Mg3ZnSe4 (I-42m)

Mg3ZnSe4 was modelled from Hg3ZnSe4 (I-42m) by replacing Hg by Mg.

Method
Structure relaxed by PBEsol in the program GPAW. Relaxed separately: the hybrid HSE06 (VASP), the machine-learned potential PET-OMat-S and r2SCAN (GPAW).

Computing times, on virtual CPUs of a shared Intel Xeon server
Method | k-points | One run
PBEsol (GPAW) | 6×6×6 | 5.2 min on 2 CPUs
r2SCAN (GPAW) | 6×6×6 | 5.4 min on 8 CPUs
SCAN+rVV10 (VASP) | 6×6×6 | not given
HSE12s (VASP) | 3×3×3 | not given
HSE06 (VASP) | 3×3×3 | not given
PET-OMat-S | n/a | under 1 s on 1 CPU
One run is the wall time to compute the 8-atom cell from scratch, at fixed geometry with those k-points, plus any analysis of its bands, orbitals and charges, which differs between methods. Semilocal runs correct the energies, forces and stresses of HSE12s (VASP) and HSE06 (VASP) for a coarse k-mesh, and a single run's time leaves them out.

The HSE06 k-mesh is coarse, which can put its gap about 0.1 eV off.

Properties
Property | PBEsol | HSE06 | PET-OMat-S | r2SCAN
Band gap (eV) | 2.18 | 3.28 | n/a | 2.93
Formation energy (eV/atom) | −1.068 | −1.273 | −1.109 | n/a
Volume per atom (Å³) | 25.17 | 25.47 | 26.13 | 25.36
Bulk modulus (GPa) | 52 | n/a | 47 | 53
Harmonic-mean electron mass (m_e) | n/a | 0.189 | n/a | n/a
Harmonic-mean hole mass (m_e) | n/a | 0.47 | n/a | n/a
Shear modulus (GPa) | 17 | n/a | 18 | 20
Debye temperature from elasticity (K) | 245 | n/a | 254 | 263

In PBEsol the gap is direct; the valence edge is mainly Se p; the conduction edge is mainly Se s, Mg s and Zn s.

Stability
At 0 K, PBEsol finds no imaginary vibration at the zone centre.

Structure
data_Mg3ZnSe4
_symmetry_space_group_name_H-M 'I-42m'
_symmetry_Int_Tables_number 121
_cell_length_a 5.866
_cell_length_b 5.866
_cell_length_c 11.707
_cell_angle_alpha 90
_cell_angle_beta 90
_cell_angle_gamma 90
loop_
_atom_site_label
_atom_site_fract_x
_atom_site_fract_y
_atom_site_fract_z
Zn1 0 0 0.5
Se1 0.2589 0.2589 0.1214
Mg1 0 0 0
Mg2 0 0.5 0.25

Mg has 4 Se at 2.56 to 2.57 Å; Zn has 4 Se at 2.45 Å.